Relaxed structures: Sr2Au

One point defect at a time was put into Sr2Au: Au vacancy; Sr-on-Au antisite; N interstitial. The perfect cell has 24 atoms. Its lattice was held, and the atoms relaxed.

Sr2Au (I4/mcm), relaxed in PBEsol:
{"group": "I4/mcm", "cell": {"a": 7.557, "c": 7.197}, "sites": [["Au", "4a", 0, 0, 0.25], ["Sr", "8h", 0.1858, 0.3142, 0]]}

Sr2Au (I4/mcm), relaxed in r2SCAN+D4:
{"group": "I4/mcm", "cell": {"a": 7.629, "c": 7.327}, "sites": [["Au", "4a", 0, 0, 0.25], ["Sr", "8h", 0.1883, 0.3117, 0]]}

A neutral Au vacancy in Sr2Au (I4/mcm), 24-atom cell, relaxed in r2SCAN:
{"group": "I422", "cell": {"a": 10.828, "c": 14.705}, "sites": [["Au", "2b", 0, 0, 0.5], ["Au", "4c", 0, 0.5, 0], ["Au", "4d", 0, 0.5, 0.25], ["Au", "4e", 0, 0, 0.2448], ["Sr", "16k", 0.062, 0.2549, 0.8719], ["Sr", "16k", 0.0635, 0.2485, 0.3759]]}

A neutral Au vacancy in Sr2Au (I4/mcm), 24-atom cell, relaxed in PBEsol:
{"group": "I422", "cell": {"a": 10.687, "c": 14.394}, "sites": [["Au", "2b", 0, 0, 0.5], ["Au", "4c", 0, 0.5, 0], ["Au", "4d", 0, 0.5, 0.25], ["Au", "4e", 0, 0, 0.2455], ["Sr", "16k", 0.0647, 0.2548, 0.8718], ["Sr", "16k", 0.0661, 0.2485, 0.3759]]}

A neutral Au vacancy in Sr2Au (I4/mcm), 24-atom cell, relaxed in r2SCAN+D4:
{"group": "I422", "cell": {"a": 10.789, "c": 14.654}, "sites": [["Au", "2b", 0, 0, 0.5], ["Au", "4c", 0, 0.5, 0], ["Au", "4d", 0, 0.5, 0.25], ["Au", "4e", 0, 0, 0.2449], ["Sr", "16k", 0.0622, 0.2545, 0.8721], ["Sr", "16k", 0.0636, 0.2486, 0.3759]]}

A neutral Sr-on-Au antisite in Sr2Au (I4/mcm), 24-atom cell, relaxed in r2SCAN:
{"group": "I422", "cell": {"a": 10.828, "c": 14.705}, "sites": [["Au", "2b", 0, 0, 0.5], ["Au", "4c", 0, 0.5, 0], ["Au", "4d", 0, 0.5, 0.25], ["Au", "4e", 0, 0, 0.2234], ["Sr", "2a", 0, 0, 0], ["Sr", "16k", 0.0642, 0.2712, 0.8659], ["Sr", "16k", 0.0735, 0.2444, 0.3776]]}

A neutral Sr-on-Au antisite in Sr2Au (I4/mcm), 24-atom cell, relaxed in PBEsol:
{"group": "I422", "cell": {"a": 10.687, "c": 14.394}, "sites": [["Au", "2b", 0, 0, 0.5], ["Au", "4c", 0, 0.5, 0], ["Au", "4d", 0, 0.5, 0.25], ["Au", "4e", 0, 0, 0.2259], ["Sr", "2a", 0, 0, 0], ["Sr", "16k", 0.067, 0.2702, 0.8665], ["Sr", "16k", 0.0739, 0.2448, 0.3772]]}

A neutral Sr-on-Au antisite in Sr2Au (I4/mcm), 24-atom cell, relaxed in r2SCAN+D4:
{"group": "I422", "cell": {"a": 10.789, "c": 14.654}, "sites": [["Au", "2b", 0, 0, 0.5], ["Au", "4c", 0, 0.5, 0], ["Au", "4d", 0, 0.5, 0.25], ["Au", "4e", 0, 0, 0.2242], ["Sr", "2a", 0, 0, 0], ["Sr", "16k", 0.0645, 0.2709, 0.866], ["Sr", "16k", 0.0736, 0.2444, 0.3775]]}

A neutral N interstitial in Sr2Au (I4/mcm), 24-atom cell, relaxed in r2SCAN:
{"group": "I-4m2", "cell": {"a": 10.828, "c": 14.705}, "sites": [["Au", "8g", 0.2398, 0.2398, 0], ["Au", "8h", 0.2465, 0.2535, 0.25], ["N", "2b", 0, 0, 0.5], ["Sr", "8i", 0, 0.1718, 0.6087], ["Sr", "8i", 0, 0.189, 0.125], ["Sr", "8i", 0, 0.3113, 0.3755], ["Sr", "8i", 0, 0.3114, 0.8685]]}

A neutral N interstitial in Sr2Au (I4/mcm), 24-atom cell, relaxed in PBEsol:
{"group": "I-4m2", "cell": {"a": 10.687, "c": 14.394}, "sites": [["Au", "8g", 0.24, 0.24, 0], ["Au", "8h", 0.2468, 0.2532, 0.25], ["N", "2b", 0, 0, 0.5], ["Sr", "8i", 0, 0.1712, 0.6105], ["Sr", "8i", 0, 0.1865, 0.1253], ["Sr", "8i", 0, 0.3128, 0.3765], ["Sr", "8i", 0, 0.3133, 0.8692]]}

A neutral N interstitial in Sr2Au (I4/mcm), 24-atom cell, relaxed in r2SCAN+D4:
{"group": "I-4m2", "cell": {"a": 10.789, "c": 14.654}, "sites": [["Au", "8g", 0.2398, 0.2398, 0], ["Au", "8h", 0.2467, 0.2533, 0.25], ["N", "2b", 0, 0, 0.5], ["Sr", "8i", 0, 0.172, 0.6092], ["Sr", "8i", 0, 0.1888, 0.1252], ["Sr", "8i", 0, 0.3112, 0.3758], ["Sr", "8i", 0, 0.3117, 0.8686]]}
